Orthorhombic MgHg3STe3 from first principles

This crystal was derived from MgZn3STe3 (Amm2; itself made from ZnTe by substitution) by replacing Zn by Hg.

We optimised the atoms and lattice with plane-wave r2SCAN in our DFT code, keeping the symmetry. For comparison we relaxed it with the hybrid HSE06 (VASP), PBEsol (our DFT code) and the machine-learned potential PET-OMat-S.

Computing times, on virtual CPUs of a shared AMD EPYC server
Method | k-points | One run
r2SCAN (our DFT code) | 6×4×4 | 93 s on 1 CPU
r2SCAN (GPAW) | 6×4×4 | not given
PBEsol (our DFT code) | 6×4×4 | 54 s on 1 CPU
LAK (VASP) | 6×4×4 | not given
PBEsol0 (VASP) | 3×2×2 | not given
HSE06 (VASP) | 4×2×2 | not given
PET-OMat-S | n/a | under 1 s on 1 CPU
One run is the wall time to compute the 8-atom cell from scratch, at fixed geometry with those k-points, plus any analysis of its bands, orbitals and charges, which differs between methods. Semilocal runs correct the energies, forces and stresses of HSE06 (VASP) for a coarse k-mesh, and a single run's time leaves them out.

Spin-orbit coupling is left out of the properties listed below, though the crystal holds Hg and Te. The formation energy's elemental references include the S8 molecule. The HSE06 k-mesh is coarse, which can put its gap about 0.1 eV off.

data_MgHg3STe3
_symmetry_space_group_name_H-M 'Amm2'
_symmetry_Int_Tables_number 38
_cell_length_a 4.533
_cell_length_b 9.034
_cell_length_c 12.717
_cell_angle_alpha 90
_cell_angle_beta 90
_cell_angle_gamma 90
loop_
_atom_site_label
_atom_site_fract_x
_atom_site_fract_y
_atom_site_fract_z
Mg1 0 0 0.2473
S1 0.5 0 0.6272
Hg1 0 0 0.7393
Hg2 0.5 0.2675 0.0069
Te1 0 0.2475 0.3735
Te2 0.5 0 0.1253

Mg has 4 Te at 2.75 Å.

Property | r2SCAN | HSE06 | PBEsol | PET-OMat-S
Band gap (eV) | 0.00 | 0.35 | 0.00 | n/a
Formation energy (eV/atom) | −0.389 | −0.420 | −0.297 | −0.309
Volume per atom (Å³) | 32.55 | 32.40 | 31.75 | 33.68
Bulk modulus (GPa) | n/a | n/a | 43 | 36
Shear modulus (GPa) | n/a | n/a | 13 | 13
Debye temperature from elasticity (K) | n/a | n/a | 145 | 145

It has no band gap in r2SCAN.

At 0 K, r2SCAN finds no imaginary vibration at the zone centre, though optPBE-vdW in the program VASP finds a vibration that is very soft or unstable.